Relaxed structures: RbAu2PSe4

Films of RbAu2PSe4 were cut with (001), (010) or (100) faces. Each has the bulk's composition, and bare surfaces. Indices refer to the conventional cell of the ordered crystal (I222). The in-plane lattice was held at the bulk's, and all atoms relaxed.

RbAu2PSe4 (I222), relaxed in PBEsol (GPAW):
{"group": "I222", "cell": {"a": 6.427, "b": 7.96, "c": 8.729}, "sites": [["Au", "4j", 0, 0.5, 0.1696], ["P", "2c", 0, 0, 0.5], ["Rb", "2a", 0, 0, 0], ["Se", "8k", 0.187, 0.1733, 0.35]]}

RbAu2PSe4 (I222), relaxed in LDA (our DFT code) (doubtful: it relaxed to a cell whose proportions differ from the given one's by over 8%):
{"group": "I222", "cell": {"a": 6.371, "b": 7.724, "c": 8.485}, "sites": [["Au", "4j", 0, 0.5, 0.1717], ["P", "2c", 0, 0, 0.5], ["Rb", "2a", 0, 0, 0], ["Se", "8k", 0.1883, 0.1776, 0.3476]]}

RbAu2PSe4 (I222), relaxed in r2SCAN+D3(BJ)-ATM (our DFT code):
{"group": "I222", "cell": {"a": 6.418, "b": 8.171, "c": 8.718}, "sites": [["Au", "4j", 0, 0.5, 0.1709], ["P", "2c", 0, 0, 0.5], ["Rb", "2a", 0, 0, 0], ["Se", "8k", 0.1878, 0.1679, 0.3514]]}

The (001) surface of RbAu2PSe4 (I222), 13.1 Å film, relaxed in HSE06 (our DFT code):
24
Lattice="6.4376 0 0 0 8.5112 0 0 0 24.6788" pbc="T T F"
Au 3.219 0 6.319
Se 1.202 1.344 6.476
Se 5.235 7.168 6.476
P 0 0 7.78
Rb 3.219 4.256 7.953
Se 5.241 1.346 9.113
Se 1.196 7.165 9.113
Au 3.219 0 9.299
Au 0 4.256 10.848
Se 2.014 2.9 11.036
Se 4.423 5.612 11.036
Rb 0 0 12.339
P 3.219 4.256 12.339
Se 4.423 2.9 13.643
Se 2.014 5.612 13.643
Au 0 4.256 13.831
Au 3.219 0 15.38
Se 1.196 1.346 15.566
Se 5.241 7.165 15.566
Rb 3.219 4.256 16.726
P 0 0 16.899
Se 5.235 1.344 18.203
Se 1.202 7.168 18.203
Au 3.219 0 18.36

The (001) surface of RbAu2PSe4 (I222), 13.1 Å film, relaxed in PBEsol (GPAW):
24
Lattice="6.4228 0 0 0 7.9746 0 0 0 24.6788" pbc="T T F"
Au 3.211 0 6.543
Se 1.202 1.345 6.619
Se 5.221 6.63 6.619
P 0 0 7.939
Rb 3.211 3.987 8.021
Se 5.229 1.373 9.273
Se 1.194 6.601 9.273
Au 3.211 0 9.48
Au 0 3.987 10.858
Se 2.01 2.606 11.03
Se 4.413 5.369 11.03
Rb 0 0 12.339
P 3.211 3.987 12.339
Se 4.413 2.606 13.649
Se 2.01 5.369 13.649
Au 0 3.987 13.821
Au 3.211 0 15.199
Se 1.194 1.373 15.406
Se 5.229 6.601 15.406
P 0 0 16.74
Rb 3.211 3.987 16.657
Au 3.211 0 18.136
Se 5.221 1.345 18.06
Se 1.202 6.63 18.06

The (001) surface of RbAu2PSe4 (I222), 13.1 Å film, relaxed in r2SCAN (our DFT code):
24
Lattice="6.4325 0 0 0 8.3284 0 0 0 24.6788" pbc="T T F"
Au 3.216 0 6.428
Se 1.207 1.348 6.556
Se 5.226 6.98 6.556
P 0 0 7.862
Rb 3.216 4.164 7.977
Se 5.231 1.36 9.192
Se 1.202 6.968 9.192
Au 3.216 0 9.388
Au 0 4.164 10.852
Se 2.007 2.795 11.037
Se 4.426 5.533 11.037
Rb 0 0 12.339
P 3.216 4.164 12.339
Se 4.426 2.795 13.642
Se 2.007 5.533 13.642
Au 0 4.164 13.826
Au 3.216 0 15.291
Se 1.202 1.36 15.487
Se 5.231 6.968 15.487
Rb 3.216 4.164 16.702
P 0 0 16.816
Se 5.226 1.348 18.123
Se 1.207 6.98 18.123
Au 3.216 0 18.251

The (001) surface of RbAu2PSe4 (I222), 13.1 Å film, relaxed in LDA (our DFT code):
24
Lattice="6.3728 0 0 0 7.7288 0 0 0 24.6788" pbc="T T F"
Au 3.186 0 6.724
Se 1.203 1.327 6.764
Se 5.17 6.401 6.764
P 0 0 8.072
Rb 3.186 3.864 8.11
Se 5.179 1.366 9.389
Se 1.194 6.363 9.389
Au 3.186 0 9.605
Au 0 3.864 10.883
Se 1.987 2.493 11.044
Se 4.386 5.236 11.044
Rb 0 0 12.339
P 3.186 3.864 12.339
Se 4.386 2.493 13.635
Se 1.987 5.236 13.635
Au 0 3.864 13.796
Au 3.186 0 15.074
Se 1.194 1.366 15.29
Se 5.179 6.363 15.29
P 0 0 16.607
Rb 3.186 3.864 16.569
Se 5.17 1.327 17.914
Se 1.203 6.401 17.914
Au 3.186 0 17.955

The (001) surface of RbAu2PSe4 (I222), 13.1 Å film, relaxed in r2SCAN+D3(BJ)-ATM (our DFT code):
24
Lattice="6.4172 0 0 0 8.1749 0 0 0 24.6788" pbc="T T F"
Au 3.209 0 6.506
Se 1.201 1.35 6.628
Se 5.216 6.825 6.628
P 0 0 7.933
Rb 3.209 4.087 8.005
Se 5.219 1.364 9.256
Se 1.199 6.811 9.256
Au 3.209 0 9.471
Au 0 4.087 10.85
Se 2.004 2.716 11.042
Se 4.414 5.459 11.042
Rb 0 0 12.339
P 3.209 4.087 12.339
Se 4.414 2.716 13.636
Se 2.004 5.459 13.636
Au 0 4.087 13.828
Au 3.209 0 15.207
Se 1.199 1.364 15.423
Se 5.219 6.811 15.423
P 0 0 16.746
Rb 3.209 4.087 16.673
Se 5.216 1.35 18.051
Se 1.201 6.825 18.051
Au 3.209 0 18.173

The (010) surface of RbAu2PSe4 (I222), 12.0 Å film, relaxed in PBEsol (GPAW):
24
Lattice="8.7195 0 0 0 6.4228 0 0 0 23.7508" pbc="T T F"
Se 7.466 1.966 6.494
Se 1.253 4.457 6.494
P 0 3.211 7.854
Rb 4.36 3.211 7.897
Au 7.254 0.04 7.966
Au 1.465 6.383 7.966
Se 1.331 2.029 9.254
Se 7.389 4.394 9.254
Se 5.667 1.203 10.492
Se 3.053 5.22 10.492
Rb 0 0 11.875
P 4.36 0 11.875
Au 2.879 3.211 11.875
Au 5.841 3.211 11.875
Se 3.053 1.203 13.259
Se 5.667 5.22 13.259
Se 7.389 2.029 14.497
Se 1.331 4.394 14.497
Au 1.465 0.04 15.785
Au 7.254 6.383 15.785
P 0 3.211 15.897
Rb 4.36 3.211 15.854
Se 1.253 1.966 17.257
Se 7.466 4.457 17.257

The (010) surface of RbAu2PSe4 (I222), 12.0 Å film, relaxed in LDA (our DFT code):
24
Lattice="8.4849 0 0 0 6.3728 0 0 0 23.7508" pbc="T T F"
Se 7.255 1.928 6.634
Se 1.23 4.445 6.634
P 0 3.186 7.974
Rb 4.242 3.186 7.977
Au 7.046 0.047 8.12
Au 1.439 6.326 8.12
Se 1.324 2.015 9.368
Se 7.161 4.358 9.368
Se 5.529 1.205 10.498
Se 2.956 5.168 10.498
Rb 0 0 11.875
P 4.242 0 11.875
Au 2.788 3.186 11.875
Au 5.697 3.186 11.875
Se 2.956 1.205 13.253
Se 5.529 5.168 13.253
Se 7.161 2.015 14.382
Se 1.324 4.358 14.382
Au 1.439 0.047 15.631
Au 7.046 6.326 15.631
P 0 3.186 15.777
Rb 4.242 3.186 15.773
Se 1.23 1.928 17.116
Se 7.255 4.445 17.116

The (010) surface of RbAu2PSe4 (I222), 12.0 Å film, relaxed in r2SCAN+D3(BJ)-ATM (our DFT code):
24
Lattice="8.7153 0 0 0 6.4172 0 0 0 23.7508" pbc="T T F"
Se 7.434 1.995 6.356
Se 1.281 4.422 6.356
P 0 3.209 7.716
Au 7.237 0.028 7.764
Rb 4.358 3.209 7.833
Au 1.478 6.39 7.764
Se 1.29 1.994 9.105
Se 7.426 4.423 9.105
Se 5.659 1.204 10.507
Se 3.057 5.213 10.507
Rb 0 0 11.875
P 4.358 0 11.875
Au 2.866 3.209 11.875
Au 5.849 3.209 11.875
Se 3.057 1.204 13.244
Se 5.659 5.213 13.244
Se 7.426 1.994 14.645
Se 1.29 4.423 14.645
Rb 4.358 3.209 15.918
Au 1.478 0.028 15.987
P 0 3.209 16.035
Au 7.237 6.39 15.987
Se 1.281 1.995 17.395
Se 7.434 4.422 17.395

The (100) surface of RbAu2PSe4 (I222), 12.8 Å film, relaxed in HSE06 (our DFT code):
32
Lattice="8.5112 0 0 0 9.0274 0 0 0 25.0013" pbc="T T F"
Se 5.715 1.033 6.125
Se 2.796 7.995 6.125
Rb 4.256 4.514 7.2
P 4.256 0 7.45
Au 6.721 2.236 7.994
Au 1.79 6.792 7.994
Se 3.011 1.439 8.628
Se 5.5 7.589 8.628
Se 6.72 3.695 9.915
Se 1.791 5.333 9.915
Rb 0 0 10.731
Au 4.192 1.522 10.732
Au 4.319 7.505 10.732
P 0 4.514 10.961
Se 1.13 3.009 12.163
Se 7.381 6.019 12.163
Se 5.386 1.505 12.838
Se 3.126 7.523 12.838
P 4.256 0 14.041
Au 8.448 2.991 14.269
Rb 4.256 4.514 14.27
Au 0.063 6.036 14.269
Se 2.464 0.819 15.086
Se 6.047 8.208 15.086
Se 7.267 3.075 16.373
Se 1.244 5.953 16.373
Au 2.466 2.278 17.008
Au 6.045 6.749 17.008
P 0 4.514 17.551
Rb 0 0 17.801
Se 1.459 3.481 18.876
Se 7.052 5.546 18.876

The (100) surface of RbAu2PSe4 (I222), 12.8 Å film, relaxed in PBEsol (GPAW):
32
Lattice="7.9746 0 0 0 8.7195 0 0 0 25.0013" pbc="T T F"
Se 5.47 1.037 6.02
Se 2.505 7.682 6.02
Rb 3.987 4.36 7.068
P 3.987 0 7.325
Au 6.295 2.128 8.047
Au 1.68 6.591 8.047
Se 2.708 1.417 8.528
Se 5.266 7.302 8.528
Se 6.147 3.462 10.049
Se 1.828 5.258 10.049
Au 3.943 1.476 10.612
Au 4.032 7.244 10.612
Rb 0 0 10.736
P 0 4.36 11.041
Se 1.183 2.901 12.283
Se 6.792 5.818 12.283
Se 5.17 1.459 12.718
Se 2.805 7.261 12.718
P 3.987 0 13.96
Rb 3.987 4.36 14.265
Au 7.93 2.884 14.39
Au 0.044 5.835 14.39
Se 2.159 0.898 14.953
Se 5.815 7.821 14.953
Se 6.696 2.942 16.473
Se 1.279 5.777 16.473
Au 2.308 2.232 16.954
Au 5.667 6.488 16.954
P 0 4.36 17.676
Rb 0 0 17.933
Se 1.483 3.323 18.981
Se 6.492 5.397 18.981

The (100) surface of RbAu2PSe4 (I222), 12.8 Å film, relaxed in r2SCAN (our DFT code):
32
Lattice="8.3284 0 0 0 8.8666 0 0 0 25.0013" pbc="T T F"
Se 5.632 1.045 6.077
Se 2.696 7.822 6.077
Rb 4.164 4.433 7.133
P 4.164 0 7.391
Au 6.576 2.199 8.011
Au 1.752 6.667 8.011
Se 2.893 1.424 8.581
Se 5.436 7.442 8.581
Se 6.527 3.613 9.956
Se 1.801 5.253 9.956
Rb 0 0 10.663
Au 4.089 1.505 10.674
Au 4.239 7.361 10.674
P 0 4.433 11.011
Se 1.141 2.937 12.232
Se 7.187 5.93 12.232
Se 5.306 1.497 12.77
Se 3.023 7.37 12.77
P 4.164 0 13.99
Au 8.253 2.928 14.327
Rb 4.164 4.433 14.339
Au 0.075 5.939 14.327
Se 2.363 0.82 15.045
Se 5.966 8.047 15.045
Se 7.057 3.009 16.421
Se 1.272 5.858 16.421
Au 2.412 2.234 16.99
Au 5.916 6.633 16.99
P 0 4.433 17.611
Rb 0 0 17.868
Se 1.468 3.388 18.925
Se 6.861 5.478 18.925

The (100) surface of RbAu2PSe4 (I222), 12.8 Å film, relaxed in LDA (our DFT code):
32
Lattice="7.7288 0 0 0 8.4849 0 0 0 25.0013" pbc="T T F"
Se 5.343 1.03 6.068
Se 2.386 7.455 6.068
Rb 3.864 4.242 7.071
P 3.864 0 7.356
Au 6.112 2.081 8.1
Au 1.616 6.404 8.1
Se 2.572 1.399 8.547
Se 5.157 7.086 8.547
Se 5.908 3.405 10.061
Se 1.821 5.08 10.061
Au 3.768 1.448 10.616
Au 3.961 7.037 10.616
Rb 0 0 10.688
P 0 4.242 11.07
Se 1.145 2.784 12.319
Se 6.584 5.701 12.319
Se 5.009 1.459 12.682
Se 2.719 7.026 12.682
P 3.864 0 13.931
Rb 3.864 4.242 14.314
Au 7.632 2.795 14.385
Au 0.096 5.69 14.385
Se 2.044 0.837 14.941
Se 5.685 7.648 14.941
Se 6.436 2.843 16.455
Se 1.293 5.642 16.455
Au 2.248 2.161 16.901
Au 5.481 6.324 16.901
P 0 4.242 17.645
Rb 0 0 17.93
Se 1.478 3.212 18.933
Se 6.25 5.273 18.933

The (100) surface of RbAu2PSe4 (I222), 12.8 Å film, relaxed in r2SCAN+D3(BJ)-ATM (our DFT code):
32
Lattice="8.1749 0 0 0 8.7153 0 0 0 25.0013" pbc="T T F"
Se 5.563 1.035 6.055
Se 2.612 7.68 6.055
Rb 4.087 4.358 7.046
P 4.087 0 7.369
Au 6.487 2.171 8.012
Au 1.688 6.545 8.012
Se 2.805 1.421 8.551
Se 5.37 7.294 8.551
Se 6.379 3.563 9.966
Se 1.796 5.152 9.966
Rb 0 0 10.65
Au 3.988 1.502 10.651
Au 4.187 7.213 10.651
P 0 4.358 11.037
Se 1.134 2.868 12.265
Se 7.041 5.848 12.265
Se 5.222 1.49 12.737
Se 2.953 7.225 12.737
P 4.087 0 13.964
Au 8.076 2.856 14.351
Rb 4.087 4.358 14.351
Au 0.099 5.86 14.351
Se 2.292 0.795 15.036
Se 5.883 7.921 15.036
Se 6.893 2.937 16.45
Se 1.282 5.779 16.45
Au 2.4 2.187 16.989
Au 5.775 6.528 16.989
P 0 4.358 17.633
Rb 0 0 17.955
Se 1.475 3.323 18.946
Se 6.7 5.393 18.946
